Relaxed structures: InGaN2

One point defect at a time was put into InGaN2: Ga vacancy (site 1 of 3); N interstitial. The perfect cell has 36 atoms. Its lattice was held, and the atoms relaxed.

A neutral Ga vacancy (site 1 of 3) in InGaN2 (Cm), 36-atom cell, spin-polarized, relaxed in PBEsol (VASP):
35
Lattice="2.078 0 -7.6722 -6.2201 5.0137 -0.022 6.2201 5.0137 0.022" pbc="T T T"
Ga -0.817 4.969 -7.232
Ga 5.403 6.729 -7.21
In 2.673 1.649 -6.859
In 2.673 5.036 -6.859
In 2.644 8.356 -6.838
N -2.448 5.004 -6.179
N 3.773 6.695 -6.157
N 0.679 1.68 -6.016
N 3.489 3.342 -5.988
N 0.679 5.005 -6.016
N 0.78 8.356 -5.898
In 0.583 3.342 -4.686
In 6.726 5.022 -4.689
In 0.506 6.676 -4.711
Ga -2.334 5.008 -4.25
Ga 3.886 6.69 -4.228
Ga 3.887 3.342 -4.149
N -1.392 3.342 -3.787
N -1.412 6.677 -3.764
N 4.808 5.021 -3.742
N -4.052 5.003 -3.275
N 2.168 6.696 -3.253
N 2.172 3.342 -3.17
Ga 2.03 8.356 -2.157
Ga 2.001 1.65 -2.147
Ga 2.001 5.035 -2.147
In -0.96 3.342 -1.701
In 5.258 5.005 -1.651
In -0.962 6.693 -1.673
N 0.281 1.672 -1.28
N 0.281 5.013 -1.28
N 0.291 8.356 -1.278
N 3.351 5.298 -0.81
N -2.869 6.4 -0.832
N -2.875 3.342 -0.695

A neutral N interstitial in InGaN2 (Cm), 36-atom cell, spin-polarized, relaxed in PBEsol (VASP):
37
Lattice="2.078 0 -7.6722 -6.2201 5.0137 -0.022 6.2201 5.0137 0.022" pbc="T T T"
Ga 5.396 3.298 -7.252
Ga -0.823 4.978 -7.282
Ga 5.391 6.649 -7.267
In 2.631 1.636 -6.862
In 2.651 4.992 -6.778
In 2.644 8.313 -6.847
N 3.761 3.295 -6.171
N -2.468 4.982 -6.213
N 3.788 6.665 -6.177
N 0.658 4.96 -6.071
N 0.655 1.631 -6.038
N 0.669 8.322 -6.037
In 0.301 6.624 -4.848
In 0.63 3.33 -4.723
In 6.793 4.97 -4.69
Ga -2.339 4.985 -4.282
Ga 4.132 6.729 -4.284
Ga 3.873 3.322 -4.238
N -1.275 3.415 -3.81
N 4.839 4.973 -3.791
N -1.504 6.666 -3.779
N -4.031 5.057 -3.285
N 1.627 6.14 -3.267
N 2.564 7.1 -3.258
N 2.195 3.202 -3.238
Ga 2.056 1.617 -2.14
Ga 1.951 4.707 -2.057
Ga 2.043 8.535 -2.1
In -0.854 6.602 -1.754
In -0.983 3.259 -1.709
In 5.248 4.963 -1.702
N 0.293 1.605 -1.298
N 0.306 8.328 -1.294
N 0.252 4.88 -1.179
N -2.876 3.327 -0.676
N 3.335 4.957 -0.684
N -2.824 6.646 -0.702
